Crystal record: GePbCSn (R3m)

This crystal was built from GeSiCSn (R3m; itself made from SiGe by substitution) by replacing Si by Pb.

VASP relaxed the cell in rev-vdW-DF2, with PBE PAW potentials (C, Ge_d, Sn_d, Pb_d), a 520 eV cutoff, Gaussian smearing of 0.1 eV.

Computing times, on virtual CPUs of a shared server
Method | k-points | One run
rev-vdW-DF2 (VASP) | 12×12×12 | 2.6 min on 6 CPUs
r2SCAN (VASP) | 12×12×12 | 3.1 min on 8 CPUs
One run is the wall time to compute the 4-atom cell from scratch, at fixed geometry with those k-points, plus any analysis of its bands, orbitals and charges, which differs between methods.

The cell's proportions changed by 58% as it relaxed. The density of states is a broadened average over interpolated bands, and can be 20% or more from the value at the Fermi level itself. The formation energy's elemental references include diamond-cubic C. The Fermi velocity is from interpolated bands, which at times puts it 10 to 20% too low.

data_GePbCSn
_symmetry_space_group_name_H-M 'R3m'
_symmetry_Int_Tables_number 160
_cell_length_a 4.057
_cell_length_b 4.057
_cell_length_c 20.408
_cell_angle_alpha 90
_cell_angle_beta 90
_cell_angle_gamma 120
loop_
_atom_site_label
_atom_site_fract_x
_atom_site_fract_y
_atom_site_fract_z
C1 0 0 0.8784
Pb1 0 0 0.5109
Ge1 0 0 0.3749
Sn1 0 0 0.9858

Property | rev-vdW-DF2
Formation energy (eV/atom) | 0.807
Volume per atom (Å³) | 24.24
Density of states at E_F (states/eV per atom) | 0.21
Mean Fermi velocity (10⁵ m/s) | 5.0

It has no band gap in rev-vdW-DF2.

In rev-vdW-DF2 it is unstable against its elements.